CaMgH4 (I41md)

This crystal was built from MgH2 (P42/mnm) by replacing 50% of the Mg by Ca in an ordered pattern.

Method
We optimised the atoms and lattice with plane-wave PBEsol in VASP, keeping the symmetry. We then ran the hybrid HSE06@PBE (GPAW) on the result. For comparison we relaxed it with the machine-learned potential PET-OMat-S.

Computing times, on virtual CPUs of a shared server
Method | k-points | One run
PBEsol (VASP) | 6×6×6 | not given
HSE06@PBE (GPAW) | 3×3×3 | 1.8 min on 2 CPUs
PET-OMat-S | n/a | under 1 s on 1 CPU
One run is the wall time to compute the 12-atom cell from scratch, at fixed geometry with those k-points, plus any analysis of its bands, orbitals and charges, which differs between methods.

A machine-learned potential finds that this structure, once disturbed, distorts and gains at least 55 meV per atom. The HSE06@PBE k-mesh misses a band edge, which was reached by a step of 0.25 eV along the PBEsol bands.

Structure
The crystal is tetragonal (I41md). Its primitive cell in extended XYZ format, in Å:
12
Lattice="4.7632 0 3.3107 0 4.7632 3.3107 0 -4.7632 3.3107" pbc="T T T"
H 3.254 -1.51 3.479
H 3.308 -1.456 6.457
H 3.837 0.926 8.113
H 3.891 0.872 5.135
H 1.51 -3.254 3.479
H 1.456 1.456 3.146
H 0.926 -0.926 4.802
H 0.872 -0.872 1.824
Mg 2.382 -2.382 4.937
Mg 0 0 3.281
Ca 2.382 2.382 4.987
Ca 0 0 0.021

Ca has 6 H at 2.14 to 2.26 Å; Mg has 6 H at 1.91 to 2.06 Å.

Stability
At 0 K, PBEsol finds a vibration that is very soft or unstable.

Properties
Band gap (eV): PBEsol gives 2.93, HSE06@PBE gives 4.36
Volume per atom (Å³): PBEsol gives 12.52, PET-OMat-S gives 12.89

In PBEsol the gap is indirect; the valence edge is mainly H s; the conduction edge is mainly Ca d.